Relaxed structures: TaRh3

In TaRh3, one Ta atom in 8 was replaced by V or Zr. All runs used one cell of 32 atoms, in which the atoms and the lattice relaxed.

V substituting for Ta in TaRh3 (Pm-3m), 1 in 8, relaxed in r2SCAN (VASP):
{"group": "Pm-3m", "cell": {"a": 7.718}, "sites": [["Rh", "12i", 0, 0.2472, 0.2472], ["Rh", "12j", 0.2495, 0.2495, 0.5], ["Ta", "1b", 0.5, 0.5, 0.5], ["Ta", "3c", 0, 0.5, 0.5], ["Ta", "3d", 0, 0, 0.5], ["V", "1a", 0, 0, 0]]}

V substituting for Ta in TaRh3 (Pm-3m), 1 in 8, relaxed in PBEsol (Quantum ESPRESSO):
{"group": "Pm-3m", "cell": {"a": 7.673}, "sites": [["Rh", "12i", 0, 0.2472, 0.2472], ["Rh", "12j", 0.2495, 0.2495, 0.5], ["Ta", "1b", 0.5, 0.5, 0.5], ["Ta", "3c", 0, 0.5, 0.5], ["Ta", "3d", 0, 0, 0.5], ["V", "1a", 0, 0, 0]]}

Zr substituting for Ta in TaRh3 (Pm-3m), 1 in 8, relaxed in r2SCAN (VASP):
{"group": "Pm-3m", "cell": {"a": 7.755}, "sites": [["Rh", "12i", 0, 0.2533, 0.2533], ["Rh", "12j", 0.2507, 0.2507, 0.5], ["Ta", "1b", 0.5, 0.5, 0.5], ["Ta", "3c", 0, 0.5, 0.5], ["Ta", "3d", 0, 0, 0.5], ["Zr", "1a", 0, 0, 0]]}

Zr substituting for Ta in TaRh3 (Pm-3m), 1 in 8, relaxed in PBEsol (Quantum ESPRESSO):
{"group": "Pm-3m", "cell": {"a": 7.708}, "sites": [["Rh", "12i", 0, 0.253, 0.253], ["Rh", "12j", 0.2507, 0.2507, 0.5], ["Ta", "1b", 0.5, 0.5, 0.5], ["Ta", "3c", 0, 0.5, 0.5], ["Ta", "3d", 0, 0, 0.5], ["Zr", "1a", 0, 0, 0]]}
